Relaxed structures: Na2PtH6

In Na2PtH6, one Na atom in 8 was replaced by Li or Pb. All runs used one cell of 36 atoms, in which the atoms and the lattice relaxed.

Na2PtH6 (Fm-3m), relaxed in LAK (VASP):
{"group": "Fm-3m", "cell": {"a": 7.265}, "sites": [["H", "24e", 0, 0, 0.2259], ["Na", "8c", 0.25, 0.25, 0.25], ["Pt", "4a", 0, 0, 0]]}

Li substituting for Na in Na2PtH6 (Fm-3m), 1 in 8, relaxed in r2SCAN (VASP):
{"group": "P-43m", "cell": {"a": 7.186}, "sites": [["H", "12i", 0.0263, 0.2539, 0.2539], ["H", "12i", 0.2558, 0.2558, 0.482], ["Li", "1b", 0.5, 0.5, 0.5], ["Na", "1a", 0, 0, 0], ["Na", "3c", 0, 0.5, 0.5], ["Na", "3d", 0, 0, 0.5], ["Pt", "4e", 0.2546, 0.2546, 0.2546]]}

Li substituting for Na in Na2PtH6 (Fm-3m), 1 in 8, relaxed in PBEsol (Quantum ESPRESSO):
{"group": "P-43m", "cell": {"a": 7.17}, "sites": [["H", "12i", 0.0257, 0.2544, 0.2544], ["H", "12i", 0.257, 0.257, 0.4842], ["Li", "1b", 0.5, 0.5, 0.5], ["Na", "1a", 0, 0, 0], ["Na", "3c", 0, 0.5, 0.5], ["Na", "3d", 0, 0, 0.5], ["Pt", "4e", 0.2554, 0.2554, 0.2554]]}

Li substituting for Na in Na2PtH6 (Fm-3m), 1 in 8, relaxed in LAK (VASP):
{"group": "P-43m", "cell": {"a": 7.17}, "sites": [["H", "12i", 0.0249, 0.2534, 0.2534], ["H", "12i", 0.2549, 0.2549, 0.4822], ["Li", "1b", 0.5, 0.5, 0.5], ["Na", "1a", 0, 0, 0], ["Na", "3c", 0, 0.5, 0.5], ["Na", "3d", 0, 0, 0.5], ["Pt", "4e", 0.254, 0.254, 0.254]]}

Pb substituting for Na in Na2PtH6 (Fm-3m), 1 in 8, spin-polarized, relaxed in r2SCAN (VASP):
{"group": "P-43m", "cell": {"a": 7.306}, "sites": [["H", "12i", 0.0221, 0.2465, 0.2465], ["H", "12i", 0.2414, 0.2414, 0.4741], ["Na", "1a", 0, 0, 0], ["Na", "3c", 0, 0.5, 0.5], ["Na", "3d", 0, 0, 0.5], ["Pb", "1b", 0.5, 0.5, 0.5], ["Pt", "4e", 0.247, 0.247, 0.247]]}

Pb substituting for Na in Na2PtH6 (Fm-3m), 1 in 8, spin-polarized, relaxed in PBEsol (Quantum ESPRESSO):
{"group": "P-43m", "cell": {"a": 7.276}, "sites": [["H", "12i", 0.0215, 0.2475, 0.2475], ["H", "12i", 0.2423, 0.2423, 0.477], ["Na", "1a", 0, 0, 0], ["Na", "3c", 0, 0.5, 0.5], ["Na", "3d", 0, 0, 0.5], ["Pb", "1b", 0.5, 0.5, 0.5], ["Pt", "4e", 0.2483, 0.2483, 0.2483]]}

Pb substituting for Na in Na2PtH6 (Fm-3m), 1 in 8, spin-polarized, relaxed in LAK (VASP):
{"group": "P-43m", "cell": {"a": 7.351}, "sites": [["H", "12i", 0.0214, 0.245, 0.245], ["H", "12i", 0.2406, 0.2406, 0.4714], ["Na", "1a", 0, 0, 0], ["Na", "3c", 0, 0.5, 0.5], ["Na", "3d", 0, 0, 0.5], ["Pb", "1b", 0.5, 0.5, 0.5], ["Pt", "4e", 0.2452, 0.2452, 0.2452]]}
